Relaxed structures from a DFT study of Sb on Se's site in WSe2 (P63/mmc)

They can include metastable forms and reference structures, such as a clean host or a free molecule. Learned potentials proposed many of the starting structures, and made any amorphous part.

A periodic cell (SbSe35W18, charge -1), relaxed in r2SCAN+rVV10:
54
Lattice="9.9001 0 0 4.95 8.5737 0 0 0 13.1509" pbc="T T T"
Se 1.65 0.954 1.621
Se 4.953 0.951 1.618
Se 8.257 0.955 1.621
Se 3.303 3.809 1.619
Se 6.604 3.809 1.617
Se 9.904 3.806 1.621
Se 4.953 6.668 1.618
Se 8.254 6.667 1.617
Se 11.553 6.668 1.618
W 3.298 1.898 3.279
W 6.596 1.898 3.279
W 9.897 1.898 3.29
W 4.949 4.757 3.278
W 8.247 4.756 3.278
W 11.548 4.757 3.279
W 6.598 7.614 3.278
W 9.897 7.614 3.28
W 13.197 7.613 3.278
Se 1.658 0.948 4.945
Se 8.248 0.948 4.946
Se 4.954 0.95 4.942
Se 3.306 3.81 4.941
Se 6.603 3.81 4.941
Se 9.903 3.814 4.944
Se 4.954 6.666 4.941
Se 8.254 6.667 4.94
Se 11.554 6.667 4.942
Sb 9.904 1.903 7.929
Se 3.301 1.899 8.214
Se 6.596 1.899 8.213
Se 4.947 4.757 8.21
Se 8.243 4.764 8.223
Se 11.549 4.763 8.216
Se 6.6 7.608 8.222
Se 9.897 7.616 8.231
Se 13.195 7.613 8.214
W 1.671 0.944 9.875
W 8.247 0.949 9.873
W 4.957 0.958 9.885
W 3.311 3.814 9.873
W 6.595 3.813 9.874
W 9.905 3.832 9.876
W 4.952 6.66 9.874
W 8.252 6.669 9.889
W 11.559 6.67 9.886
Se 3.301 1.906 11.537
Se 6.599 1.907 11.538
Se 9.902 1.903 11.498
Se 4.945 4.755 11.538
Se 8.237 4.754 11.538
Se 11.558 4.757 11.537
Se 6.588 7.608 11.538
Se 9.901 7.617 11.542
Se 13.206 7.613 11.538

A periodic cell (SbSe35W18, charge +1), relaxed in r2SCAN+rVV10:
54
Lattice="9.9001 0 0 4.95 8.5737 0 0 0 13.1509" pbc="T T T"
Se 1.649 0.953 1.668
Se 4.949 0.954 1.673
Se 8.247 0.953 1.671
Se 3.299 3.812 1.674
Se 6.596 3.809 1.672
Se 9.899 3.814 1.666
Se 4.947 6.668 1.672
Se 8.248 6.67 1.672
Se 11.547 6.67 1.673
W 3.294 1.902 3.337
W 6.591 1.903 3.339
W 9.894 1.905 3.331
W 4.943 4.761 3.338
W 8.242 4.76 3.334
W 11.541 4.762 3.337
W 6.591 7.619 3.335
W 9.891 7.62 3.338
W 13.192 7.618 3.338
Se 1.643 0.959 4.986
Se 4.946 0.958 4.994
Se 8.254 0.962 4.989
Se 3.299 3.816 4.99
Se 6.598 3.816 4.992
Se 9.895 3.812 4.985
Se 4.948 6.673 4.992
Se 8.246 6.674 4.991
Se 11.546 6.675 4.993
Sb 9.906 1.902 7.905
Se 3.313 1.899 8.168
Se 6.59 1.893 8.168
Se 4.952 4.755 8.179
Se 8.243 4.764 8.182
Se 11.561 4.763 8.174
Se 6.605 7.603 8.179
Se 9.903 7.615 8.19
Se 13.193 7.605 8.168
W 1.683 0.943 9.818
W 8.251 0.948 9.81
W 4.958 0.962 9.837
W 3.312 3.805 9.825
W 6.603 3.796 9.823
W 9.912 3.846 9.823
W 4.947 6.671 9.821
W 8.261 6.67 9.838
W 11.564 6.667 9.836
Se 9.907 1.906 11.44
Se 3.304 1.907 11.498
Se 6.607 1.907 11.493
Se 4.951 4.761 11.479
Se 8.242 4.76 11.492
Se 11.564 4.761 11.497
Se 6.597 7.612 11.489
Se 9.904 7.62 11.497
Se 13.21 7.619 11.492

A periodic cell (SbSe35W18, charge +1, atomic moments summing to 1.8 μB), relaxed in r2SCAN+rVV10:
54
Lattice="9.9001 0 0 4.95 8.5737 0 0 0 13.1509" pbc="T T T"
Se 4.952 0.95 1.642
Se 1.655 0.952 1.642
Se 8.256 0.952 1.643
Se 3.305 3.809 1.641
Se 6.607 3.808 1.64
Se 9.905 3.806 1.642
Se 4.954 6.666 1.64
Se 8.255 6.666 1.641
Se 11.554 6.667 1.641
W 3.297 1.9 3.301
W 6.595 1.898 3.299
W 9.899 1.897 3.304
W 4.949 4.757 3.299
W 8.246 4.756 3.3
W 11.549 4.756 3.3
W 6.597 7.612 3.298
W 9.897 7.614 3.302
W 13.196 7.612 3.299
Se 1.655 0.95 4.955
Se 4.954 0.953 4.958
Se 8.25 0.952 4.955
Se 3.307 3.814 4.957
Se 6.603 3.812 4.957
Se 9.904 3.812 4.954
Se 4.954 6.668 4.957
Se 8.253 6.669 4.958
Se 11.554 6.669 4.957
Sb 9.889 1.896 7.862
Se 3.3 1.908 8.2
Se 6.588 1.887 8.183
Se 8.261 4.748 8.213
Se 4.949 4.759 8.211
Se 11.556 4.757 8.194
Se 6.594 7.63 8.214
Se 9.89 7.607 8.213
Se 13.184 7.61 8.184
W 8.252 0.951 9.841
W 6.612 3.787 9.849
W 1.663 0.994 9.875
W 4.957 0.956 9.862
W 3.287 3.811 9.861
W 9.947 3.795 9.871
W 4.934 6.687 9.851
W 8.246 6.667 9.869
W 11.562 6.666 9.864
Se 3.31 1.906 11.53
Se 6.598 1.897 11.52
Se 9.89 1.894 11.51
Se 8.254 4.745 11.512
Se 4.956 4.763 11.498
Se 11.555 4.765 11.535
Se 6.588 7.63 11.517
Se 9.893 7.612 11.516
Se 13.196 7.621 11.521

A periodic cell (SbSe35W18, atomic moments summing to 0.9 μB), relaxed in r2SCAN+rVV10:
54
Lattice="9.9001 0 0 4.95 8.5737 0 0 0 13.1509" pbc="T T T"
Se 1.652 0.952 1.625
Se 4.954 0.951 1.624
Se 8.256 0.952 1.627
Se 3.305 3.808 1.625
Se 6.604 3.806 1.623
Se 9.905 3.806 1.623
Se 4.954 6.666 1.624
Se 8.254 6.666 1.623
Se 11.553 6.667 1.624
W 3.298 1.898 3.285
W 6.596 1.898 3.286
W 9.897 1.899 3.29
W 4.948 4.756 3.285
W 8.247 4.755 3.283
W 11.547 4.756 3.285
W 6.597 7.613 3.284
W 9.896 7.615 3.286
W 13.197 7.613 3.286
Se 1.655 0.951 4.944
Se 4.953 0.952 4.945
Se 8.253 0.953 4.946
Se 3.306 3.812 4.943
Se 6.603 3.811 4.944
Se 9.903 3.812 4.942
Se 4.954 6.667 4.944
Se 8.254 6.668 4.943
Se 11.553 6.669 4.944
Sb 9.901 1.901 7.923
Se 3.304 1.899 8.21
Se 6.59 1.895 8.208
Se 4.946 4.755 8.219
Se 8.242 4.76 8.225
Se 11.553 4.761 8.215
Se 6.598 7.608 8.223
Se 9.896 7.615 8.23
Se 13.191 7.61 8.209
W 1.675 0.949 9.869
W 4.955 0.96 9.881
W 8.251 0.952 9.859
W 3.307 3.806 9.87
W 6.598 3.798 9.869
W 9.911 3.839 9.874
W 4.944 6.67 9.867
W 8.255 6.67 9.883
W 11.559 6.668 9.881
Se 3.3 1.905 11.539
Se 6.602 1.904 11.534
Se 9.901 1.904 11.49
Se 4.946 4.758 11.522
Se 8.238 4.756 11.533
Se 11.559 4.76 11.538
Se 6.59 7.612 11.531
Se 9.9 7.618 11.538
Se 13.204 7.618 11.533

A periodic cell (SbSe75W38, charge +1), relaxed in r2SCAN+rVV10:
114
Lattice="-11.5501 -8.5737 0 -13.2001 5.7158 0 -6.6001 0 -13.1509" pbc="T T T"
Se -16.5 -7.617 -11.537
Se -24.75 -4.759 -11.538
Se -21.451 -4.757 -11.536
Se -18.151 -4.757 -11.537
Se -14.849 -4.757 -11.536
Se -26.399 -1.901 -11.537
Se -23.1 -1.901 -11.535
Se -19.802 -1.899 -11.535
Se -16.501 -1.899 -11.535
Se -13.2 -1.901 -11.535
Se -9.901 -1.901 -11.536
Se -24.751 0.957 -11.535
Se -21.451 0.957 -11.534
Se -18.151 0.956 -11.535
Se -14.85 0.957 -11.537
Se -11.552 0.958 -11.538
Se -8.251 0.957 -11.54
Se -19.801 3.814 -11.536
Se -16.5 3.814 -11.536
W -18.153 -6.666 -9.875
W -14.851 -6.666 -9.875
W -26.402 -3.809 -9.874
W -23.103 -3.809 -9.873
W -19.803 -3.807 -9.873
W -16.502 -3.807 -9.874
W -13.203 -3.808 -9.872
W -24.753 -0.951 -9.873
W -21.453 -0.949 -9.872
W -18.154 -0.95 -9.872
W -14.853 -0.95 -9.874
W -11.554 -0.949 -9.874
W -8.253 -0.95 -9.875
W -23.105 1.909 -9.873
W -19.803 1.909 -9.872
W -16.502 1.907 -9.874
W -13.203 1.907 -9.875
W -9.904 1.908 -9.876
W -18.152 4.765 -9.874
Se -16.502 -7.617 -8.217
Se -21.454 -4.761 -8.213
Se -18.152 -4.761 -8.216
Se -14.851 -4.76 -8.212
Se -11.553 -4.76 -8.212
Se -26.403 -1.903 -8.213
Se -23.103 -1.903 -8.212
Se -19.804 -1.902 -8.212
Se -16.502 -1.902 -8.213
Se -13.202 -1.901 -8.212
Se -9.904 -1.901 -8.213
Se -21.454 0.957 -8.212
Se -18.152 0.956 -8.212
Se -14.852 0.955 -8.213
Se -11.553 0.956 -8.213
Se -8.254 0.956 -8.219
Se -19.803 3.814 -8.213
Se -16.502 3.812 -8.214
Se -13.203 3.812 -8.213
Sb -18.146 -6.676 -5.221
Se -14.824 -6.668 -4.958
Se -11.541 -6.67 -4.954
Se -23.105 -3.808 -4.955
Se -19.802 -3.799 -4.957
Se -16.48 -3.801 -4.957
Se -13.18 -3.806 -4.956
Se -9.893 -3.815 -4.954
Se -21.445 -0.955 -4.952
Se -14.838 -0.955 -4.951
Se -8.249 -0.971 -4.956
Se -4.934 -0.975 -4.958
Se -19.793 1.888 -4.955
Se -16.491 1.894 -4.952
Se -13.196 1.902 -4.952
Se -9.91 1.905 -4.955
Se -18.14 -0.961 -4.949
Se -11.541 -0.954 -4.949
Se -14.846 4.76 -4.95
W -13.186 -7.62 -3.291
W -21.453 -4.756 -3.301
W -14.827 -4.757 -3.3
W -11.539 -4.767 -3.292
W -8.246 -4.767 -3.292
W -18.142 -4.738 -3.307
W -23.094 -1.906 -3.293
W -19.797 -1.904 -3.289
W -16.485 -1.905 -3.288
W -13.188 -1.906 -3.29
W -9.892 -1.916 -3.29
W -6.589 -1.922 -3.302
W -18.141 0.943 -3.292
W -14.841 0.949 -3.29
W -8.265 0.936 -3.306
W -4.919 0.935 -3.31
W -11.549 0.953 -3.289
W -16.491 3.797 -3.29
W -13.199 3.808 -3.293
Se -6.594 1.899 -1.689
Se -14.839 -6.662 -1.637
Se -11.542 -6.671 -1.629
Se -23.099 -3.814 -1.634
Se -19.807 -3.815 -1.637
Se -16.481 -3.816 -1.635
Se -13.19 -3.814 -1.631
Se -9.895 -3.818 -1.627
Se -6.594 -3.819 -1.634
Se -21.448 -0.955 -1.63
Se -18.143 -0.961 -1.628
Se -14.839 -0.956 -1.627
Se -11.542 -0.956 -1.628
Se -8.238 -0.97 -1.637
Se -4.949 -0.97 -1.638
Se -16.494 1.894 -1.629
Se -13.198 1.904 -1.628
Se -9.903 1.912 -1.637
Se -14.847 4.758 -1.63

A periodic cell (SbSe75W38, atomic moments summing to 0.9 μB), relaxed in r2SCAN+rVV10:
114
Lattice="-11.5501 -8.5737 0 -13.2001 5.7158 0 -6.6001 0 -13.1509" pbc="T T T"
Se -16.501 -7.62 -11.529
Se -24.75 -4.763 -11.529
Se -21.452 -4.762 -11.53
Se -18.151 -4.763 -11.529
Se -14.849 -4.761 -11.53
Se -26.399 -1.905 -11.529
Se -23.101 -1.905 -11.527
Se -19.802 -1.903 -11.529
Se -16.501 -1.902 -11.529
Se -13.201 -1.904 -11.528
Se -9.902 -1.905 -11.528
Se -24.751 0.953 -11.527
Se -21.452 0.953 -11.527
Se -18.151 0.953 -11.527
Se -14.85 0.954 -11.529
Se -11.552 0.954 -11.53
Se -8.25 0.954 -11.529
Se -19.801 3.81 -11.529
Se -16.499 3.81 -11.529
W -18.15 -6.667 -9.86
W -14.847 -6.666 -9.867
W -26.4 -3.81 -9.863
W -23.101 -3.809 -9.863
W -19.802 -3.808 -9.866
W -16.498 -3.807 -9.867
W -13.199 -3.808 -9.863
W -24.75 -0.951 -9.862
W -21.451 -0.951 -9.862
W -18.151 -0.951 -9.862
W -14.85 -0.95 -9.863
W -11.551 -0.951 -9.863
W -8.25 -0.952 -9.865
W -23.101 1.907 -9.862
W -19.8 1.906 -9.863
W -16.5 1.906 -9.863
W -13.201 1.907 -9.863
W -9.902 1.907 -9.866
W -18.15 4.762 -9.866
Se -16.497 -7.623 -8.205
Se -21.452 -4.763 -8.2
Se -18.151 -4.758 -8.205
Se -14.851 -4.762 -8.2
Se -11.552 -4.763 -8.198
Se -26.402 -1.905 -8.2
Se -23.102 -1.906 -8.198
Se -19.802 -1.906 -8.199
Se -16.501 -1.905 -8.199
Se -13.202 -1.905 -8.198
Se -9.902 -1.905 -8.199
Se -21.452 0.953 -8.198
Se -18.152 0.953 -8.199
Se -14.852 0.952 -8.198
Se -11.552 0.953 -8.2
Se -8.254 0.951 -8.204
Se -19.801 3.81 -8.2
Se -16.502 3.81 -8.2
Se -13.202 3.811 -8.198
Sb -18.148 -6.666 -5.211
Se -14.841 -6.666 -4.941
Se -11.551 -6.665 -4.94
Se -23.109 -3.804 -4.94
Se -19.808 -3.802 -4.942
Se -16.494 -3.803 -4.94
Se -13.191 -3.804 -4.94
Se -9.896 -3.81 -4.94
Se -21.451 -0.953 -4.939
Se -18.148 -0.958 -4.936
Se -14.846 -0.951 -4.938
Se -8.251 -0.962 -4.939
Se -4.946 -0.966 -4.942
Se -11.545 -0.948 -4.935
Se -19.799 1.895 -4.939
Se -16.5 1.901 -4.938
Se -13.201 1.909 -4.937
Se -9.909 1.91 -4.938
Se -14.855 4.766 -4.937
W -13.197 -7.618 -3.273
W -21.464 -4.756 -3.28
W -14.839 -4.758 -3.283
W -11.546 -4.762 -3.277
W -8.252 -4.768 -3.276
W -18.153 -4.745 -3.285
W -23.105 -1.902 -3.277
W -19.806 -1.903 -3.273
W -16.494 -1.903 -3.272
W -13.196 -1.902 -3.276
W -9.902 -1.913 -3.272
W -6.601 -1.922 -3.28
W -18.15 0.943 -3.276
W -8.276 0.936 -3.279
W -4.936 0.937 -3.286
W -14.85 0.952 -3.276
W -11.558 0.955 -3.271
W -16.5 3.8 -3.272
W -13.208 3.814 -3.276
Se -6.602 1.904 -1.658
Se -14.847 -6.661 -1.618
Se -11.55 -6.665 -1.613
Se -23.107 -3.807 -1.614
Se -19.811 -3.811 -1.616
Se -16.492 -3.811 -1.618
Se -13.196 -3.808 -1.616
Se -9.898 -3.814 -1.61
Se -6.6 -3.818 -1.613
Se -21.454 -0.953 -1.612
Se -18.15 -0.957 -1.612
Se -14.845 -0.951 -1.612
Se -11.548 -0.951 -1.611
Se -8.246 -0.965 -1.612
Se -4.956 -0.964 -1.615
Se -16.501 1.899 -1.612
Se -13.204 1.911 -1.611
Se -9.908 1.915 -1.613
Se -14.855 4.766 -1.612

A periodic cell (SbSe75W38, charge -1), relaxed in r2SCAN+rVV10:
114
Lattice="-11.5501 -8.5737 0 -13.2001 5.7158 0 -6.6001 0 -13.1509" pbc="T T T"
Se -16.503 -7.622 -11.531
Se -24.752 -4.765 -11.531
Se -21.453 -4.764 -11.533
Se -18.152 -4.766 -11.532
Se -14.85 -4.763 -11.532
Se -26.399 -1.907 -11.531
Se -23.102 -1.906 -11.529
Se -19.802 -1.905 -11.531
Se -16.501 -1.904 -11.531
Se -13.202 -1.906 -11.53
Se -9.903 -1.908 -11.531
Se -24.752 0.951 -11.529
Se -21.452 0.951 -11.528
Se -18.151 0.951 -11.529
Se -14.851 0.952 -11.531
Se -11.554 0.951 -11.532
Se -8.25 0.952 -11.531
Se -19.802 3.807 -11.532
Se -16.5 3.808 -11.532
W -18.15 -6.669 -9.861
W -14.848 -6.667 -9.869
W -26.4 -3.811 -9.865
W -23.101 -3.81 -9.865
W -19.803 -3.809 -9.869
W -16.499 -3.809 -9.869
W -13.2 -3.81 -9.864
W -24.75 -0.953 -9.863
W -21.451 -0.953 -9.863
W -18.151 -0.953 -9.864
W -14.851 -0.952 -9.864
W -11.551 -0.952 -9.864
W -8.251 -0.955 -9.869
W -23.101 1.905 -9.863
W -19.8 1.904 -9.864
W -16.5 1.905 -9.864
W -13.201 1.905 -9.864
W -9.903 1.906 -9.869
W -18.15 4.76 -9.869
Se -16.495 -7.626 -8.205
Se -21.452 -4.764 -8.2
Se -18.151 -4.757 -8.204
Se -14.852 -4.764 -8.2
Se -11.552 -4.764 -8.197
Se -26.402 -1.906 -8.199
Se -23.101 -1.907 -8.197
Se -19.801 -1.908 -8.198
Se -16.501 -1.907 -8.199
Se -13.201 -1.906 -8.198
Se -9.901 -1.906 -8.199
Se -8.257 0.948 -8.204
Se -21.451 0.951 -8.197
Se -18.151 0.951 -8.198
Se -14.851 0.952 -8.197
Se -11.551 0.953 -8.199
Se -19.801 3.809 -8.2
Se -16.502 3.81 -8.199
Se -13.201 3.81 -8.198
Sb -18.15 -6.667 -5.212
Se -14.847 -6.667 -4.937
Se -11.552 -6.665 -4.939
Se -23.107 -3.807 -4.938
Se -19.805 -3.807 -4.937
Se -16.498 -3.807 -4.937
Se -13.195 -3.806 -4.939
Se -9.897 -3.81 -4.939
Se -21.451 -0.955 -4.938
Se -18.15 -0.958 -4.934
Se -14.848 -0.953 -4.937
Se -8.252 -0.957 -4.936
Se -4.95 -0.959 -4.937
Se -11.546 -0.948 -4.934
Se -19.801 1.899 -4.938
Se -16.502 1.904 -4.937
Se -13.202 1.909 -4.936
Se -9.906 1.908 -4.935
Se -14.857 4.766 -4.934
W -13.197 -7.619 -3.269
W -21.462 -4.758 -3.274
W -14.841 -4.757 -3.275
W -11.547 -4.762 -3.274
W -8.252 -4.768 -3.273
W -18.151 -4.744 -3.272
W -23.105 -1.903 -3.273
W -19.806 -1.904 -3.268
W -16.495 -1.902 -3.268
W -13.196 -1.903 -3.272
W -9.902 -1.911 -3.268
W -6.602 -1.918 -3.274
W -18.151 0.946 -3.273
W -8.271 0.94 -3.271
W -4.933 0.941 -3.273
W -14.852 0.952 -3.273
W -11.558 0.955 -3.267
W -16.501 3.803 -3.268
W -13.207 3.814 -3.273
Se -14.845 -6.659 -1.607
Se -11.549 -6.664 -1.607
Se -23.107 -3.807 -1.608
Se -19.812 -3.809 -1.606
Se -16.49 -3.808 -1.607
Se -13.195 -3.807 -1.609
Se -9.898 -3.813 -1.606
Se -6.601 -3.816 -1.608
Se -21.454 -0.953 -1.607
Se -18.15 -0.955 -1.607
Se -14.844 -0.951 -1.607
Se -11.548 -0.95 -1.607
Se -8.247 -0.963 -1.605
Se -4.955 -0.963 -1.606
Se -16.502 1.901 -1.607
Se -13.205 1.91 -1.607
Se -9.908 1.915 -1.605
Se -6.601 1.905 -1.644
Se -14.854 4.766 -1.607

A periodic cell (SbSe35W18, net moment 1 μB), relaxed in HSE06:
54
Lattice="9.9001 0 0 4.95 8.5737 0 0 0 13.1509" pbc="T T T"
Se 1.651 0.951 1.635
Se 4.953 0.95 1.633
Se 8.255 0.951 1.636
Se 3.304 3.807 1.634
Se 6.603 3.805 1.633
Se 9.904 3.805 1.633
Se 4.953 6.665 1.633
Se 8.253 6.666 1.633
Se 11.552 6.666 1.634
W 3.299 1.898 3.285
W 6.596 1.899 3.286
W 9.898 1.899 3.29
W 4.949 4.756 3.284
W 8.248 4.756 3.283
W 11.548 4.757 3.285
W 6.597 7.614 3.284
W 9.897 7.615 3.286
W 13.198 7.613 3.286
Se 1.654 0.95 4.935
Se 4.952 0.951 4.936
Se 8.252 0.952 4.936
Se 3.305 3.811 4.934
Se 6.602 3.811 4.934
Se 9.902 3.811 4.933
Se 4.953 6.667 4.934
Se 8.252 6.668 4.933
Se 11.552 6.668 4.935
Sb 9.902 1.902 7.932
Se 3.305 1.9 8.219
Se 6.59 1.895 8.217
Se 4.947 4.756 8.229
Se 8.243 4.761 8.235
Se 11.554 4.761 8.225
Se 6.599 7.609 8.232
Se 9.898 7.615 8.24
Se 13.192 7.611 8.219
W 1.674 0.949 9.869
W 4.954 0.959 9.881
W 8.25 0.951 9.859
W 3.306 3.806 9.87
W 6.597 3.798 9.869
W 9.91 3.838 9.874
W 4.944 6.669 9.867
W 8.255 6.669 9.883
W 11.558 6.668 9.881
Se 3.301 1.906 11.53
Se 6.603 1.905 11.524
Se 9.902 1.904 11.481
Se 4.947 4.759 11.512
Se 8.238 4.757 11.524
Se 11.56 4.761 11.529
Se 6.591 7.613 11.521
Se 9.901 7.619 11.528
Se 13.205 7.619 11.524

A periodic cell (SbSe35W18, charge +1, net moment 2 μB), relaxed in HSE06:
54
Lattice="9.9001 0 0 4.95 8.5737 0 0 0 13.1509" pbc="T T T"
Se 6.606 3.808 1.649
Se 4.953 6.665 1.649
Se 8.254 6.665 1.65
Se 4.951 0.949 1.652
Se 1.654 0.951 1.651
Se 8.255 0.951 1.652
Se 3.304 3.808 1.651
Se 9.904 3.805 1.651
Se 11.553 6.666 1.651
W 3.297 1.901 3.301
W 6.595 1.899 3.299
W 9.899 1.898 3.304
W 4.95 4.757 3.298
W 8.247 4.757 3.3
W 11.55 4.756 3.3
W 6.597 7.612 3.298
W 9.897 7.614 3.302
W 13.197 7.613 3.299
Se 1.654 0.949 4.945
Se 4.953 0.953 4.949
Se 8.249 0.951 4.945
Se 3.306 3.813 4.948
Se 6.602 3.811 4.947
Se 9.903 3.811 4.944
Se 4.953 6.667 4.947
Se 8.252 6.668 4.949
Se 11.553 6.668 4.948
Sb 9.89 1.896 7.871
Se 3.301 1.908 8.21
Se 6.589 1.888 8.192
Se 8.261 4.749 8.223
Se 4.95 4.76 8.221
Se 11.557 4.758 8.204
Se 6.595 7.631 8.223
Se 9.891 7.608 8.222
Se 13.185 7.611 8.194
W 8.252 0.95 9.841
W 6.611 3.786 9.849
W 1.663 0.993 9.875
W 4.956 0.955 9.862
W 3.286 3.81 9.861
W 9.946 3.794 9.871
W 4.933 6.687 9.851
W 8.246 6.667 9.869
W 11.561 6.666 9.864
Se 3.311 1.906 11.521
Se 6.599 1.898 11.51
Se 9.891 1.895 11.5
Se 8.255 4.746 11.502
Se 4.957 4.764 11.489
Se 11.556 4.766 11.525
Se 6.589 7.631 11.507
Se 9.894 7.613 11.506
Se 13.197 7.621 11.511

A periodic cell (SbSe35W18, net moment 1 μB), relaxed in DD-RSH-CAM:
54
Lattice="9.9001 0 0 4.95 8.5737 0 0 0 13.1509" pbc="T T T"
Se 1.652 0.951 1.631
Se 4.954 0.951 1.63
Se 8.255 0.951 1.632
Se 3.305 3.808 1.63
Se 6.603 3.806 1.629
Se 9.904 3.807 1.629
Se 4.953 6.665 1.629
Se 8.254 6.666 1.629
Se 11.553 6.667 1.63
W 3.299 1.899 3.285
W 6.596 1.899 3.286
W 9.898 1.899 3.29
W 4.949 4.756 3.285
W 8.247 4.756 3.283
W 11.548 4.757 3.284
W 6.597 7.613 3.284
W 9.897 7.615 3.286
W 13.198 7.612 3.285
Se 1.655 0.95 4.937
Se 4.952 0.952 4.941
Se 8.251 0.951 4.939
Se 3.305 3.811 4.939
Se 6.603 3.811 4.94
Se 9.902 3.813 4.936
Se 4.953 6.666 4.94
Se 8.253 6.668 4.939
Se 11.553 6.668 4.94
Sb 9.901 1.901 7.93
Se 3.304 1.9 8.215
Se 6.59 1.895 8.211
Se 4.947 4.756 8.225
Se 8.243 4.761 8.229
Se 11.553 4.761 8.22
Se 6.6 7.609 8.226
Se 9.897 7.616 8.235
Se 13.191 7.61 8.213
W 1.675 0.946 9.871
W 8.248 0.95 9.861
W 4.954 0.96 9.88
W 3.306 3.806 9.871
W 6.598 3.797 9.869
W 9.908 3.842 9.876
W 4.944 6.671 9.867
W 8.255 6.669 9.882
W 11.559 6.667 9.88
Se 3.302 1.906 11.533
Se 6.601 1.905 11.528
Se 9.902 1.904 11.484
Se 4.948 4.759 11.514
Se 8.237 4.758 11.528
Se 11.561 4.761 11.533
Se 6.592 7.61 11.526
Se 9.9 7.619 11.53
Se 13.205 7.617 11.528

A periodic cell (SbSe35W18, charge +1, net moment 2 μB), relaxed in DD-RSH-CAM:
54
Lattice="9.9001 0 0 4.95 8.5737 0 0 0 13.1509" pbc="T T T"
Se 4.953 0.949 1.642
Se 1.654 0.951 1.641
Se 8.255 0.951 1.641
Se 3.305 3.809 1.641
Se 6.606 3.808 1.639
Se 9.904 3.807 1.64
Se 4.954 6.665 1.639
Se 8.255 6.666 1.64
Se 11.553 6.667 1.641
W 3.298 1.9 3.295
W 6.595 1.899 3.293
W 9.898 1.899 3.296
W 4.949 4.757 3.294
W 8.246 4.757 3.293
W 11.549 4.757 3.294
W 6.598 7.612 3.292
W 9.897 7.614 3.296
W 13.198 7.612 3.293
Se 1.655 0.95 4.941
Se 4.953 0.953 4.947
Se 8.25 0.95 4.941
Se 3.306 3.813 4.946
Se 6.603 3.811 4.946
Se 9.903 3.813 4.94
Se 4.954 6.667 4.946
Se 8.253 6.668 4.947
Se 11.554 6.668 4.946
Sb 9.886 1.894 7.87
Se 3.301 1.908 8.211
Se 6.586 1.888 8.194
Se 8.261 4.748 8.223
Se 4.95 4.758 8.221
Se 11.557 4.756 8.209
Se 6.595 7.631 8.222
Se 9.891 7.609 8.221
Se 13.184 7.609 8.195
W 8.249 0.953 9.848
W 1.666 0.991 9.884
W 4.955 0.955 9.868
W 3.291 3.809 9.867
W 6.611 3.786 9.856
W 9.943 3.798 9.883
W 4.934 6.685 9.857
W 8.246 6.666 9.873
W 11.559 6.667 9.87
Se 3.311 1.907 11.533
Se 6.598 1.899 11.521
Se 9.891 1.895 11.511
Se 8.253 4.748 11.516
Se 4.958 4.764 11.5
Se 11.558 4.766 11.535
Se 6.589 7.628 11.519
Se 9.894 7.613 11.516
Se 13.198 7.62 11.52

A periodic cell (SbSe35W18, charge +1), relaxed in HSE06:
54
Lattice="9.9001 0 0 4.95 8.5737 0 0 0 13.1509" pbc="T T T"
Se 1.649 0.953 1.689
Se 4.949 0.955 1.693
Se 8.247 0.953 1.691
Se 3.299 3.811 1.693
Se 6.597 3.809 1.692
Se 9.899 3.813 1.686
Se 4.947 6.668 1.692
Se 8.248 6.67 1.692
Se 11.548 6.67 1.693
W 3.291 1.901 3.335
W 6.592 1.902 3.337
W 9.892 1.904 3.33
W 4.942 4.76 3.335
W 8.243 4.759 3.332
W 11.539 4.761 3.335
W 6.59 7.619 3.333
W 9.891 7.62 3.335
W 13.191 7.619 3.336
Se 1.641 0.96 4.966
Se 4.946 0.958 4.97
Se 8.255 0.963 4.969
Se 3.298 3.816 4.967
Se 6.598 3.816 4.968
Se 9.896 3.81 4.966
Se 4.947 6.673 4.968
Se 8.246 6.674 4.967
Se 11.546 6.674 4.969
Sb 9.907 1.903 7.939
Se 3.313 1.899 8.192
Se 6.589 1.894 8.19
Se 4.952 4.755 8.202
Se 8.242 4.766 8.205
Se 11.561 4.764 8.197
Se 6.606 7.601 8.202
Se 9.903 7.616 8.215
Se 13.193 7.605 8.19
W 1.684 0.94 9.819
W 8.253 0.948 9.81
W 4.958 0.964 9.839
W 3.314 3.807 9.827
W 6.602 3.797 9.825
W 9.91 3.849 9.823
W 4.948 6.671 9.823
W 8.262 6.671 9.84
W 11.566 6.666 9.839
Se 9.908 1.906 11.419
Se 3.303 1.908 11.476
Se 6.608 1.907 11.471
Se 4.952 4.76 11.459
Se 8.241 4.759 11.471
Se 11.564 4.76 11.475
Se 6.596 7.612 11.469
Se 9.905 7.62 11.476
Se 13.211 7.619 11.471

A periodic cell (SbSe35W18, atomic moments summing to 1 μB), relaxed in HSE06:
54
Lattice="9.9001 0 0 4.95 8.5737 0 0 0 13.1509" pbc="T T T"
Se 1.651 0.951 1.644
Se 4.953 0.95 1.643
Se 8.255 0.951 1.645
Se 3.304 3.807 1.643
Se 6.603 3.805 1.642
Se 9.904 3.805 1.642
Se 4.953 6.665 1.643
Se 8.253 6.665 1.642
Se 11.552 6.666 1.643
W 3.299 1.899 3.285
W 6.597 1.899 3.286
W 9.898 1.899 3.29
W 4.949 4.757 3.284
W 8.248 4.756 3.283
W 11.548 4.757 3.285
W 6.598 7.614 3.284
W 9.897 7.615 3.286
W 13.198 7.613 3.286
Se 1.654 0.95 4.925
Se 4.952 0.951 4.926
Se 8.252 0.952 4.927
Se 3.305 3.811 4.924
Se 6.602 3.811 4.925
Se 9.902 3.811 4.924
Se 4.953 6.667 4.925
Se 8.252 6.668 4.924
Se 11.552 6.668 4.925
Sb 9.902 1.902 7.941
Se 3.305 1.9 8.229
Se 6.59 1.895 8.227
Se 4.947 4.756 8.238
Se 8.243 4.761 8.244
Se 11.554 4.761 8.234
Se 6.599 7.609 8.241
Se 9.898 7.615 8.249
Se 13.192 7.611 8.228
W 1.674 0.949 9.869
W 4.954 0.959 9.881
W 8.25 0.951 9.859
W 3.306 3.805 9.87
W 6.597 3.798 9.869
W 9.91 3.838 9.874
W 4.944 6.669 9.867
W 8.254 6.669 9.883
W 11.558 6.668 9.881
Se 3.301 1.906 11.52
Se 6.603 1.905 11.515
Se 9.902 1.905 11.471
Se 4.947 4.759 11.503
Se 8.239 4.757 11.514
Se 11.56 4.761 11.52
Se 6.591 7.613 11.512
Se 9.901 7.619 11.519
Se 13.205 7.619 11.514
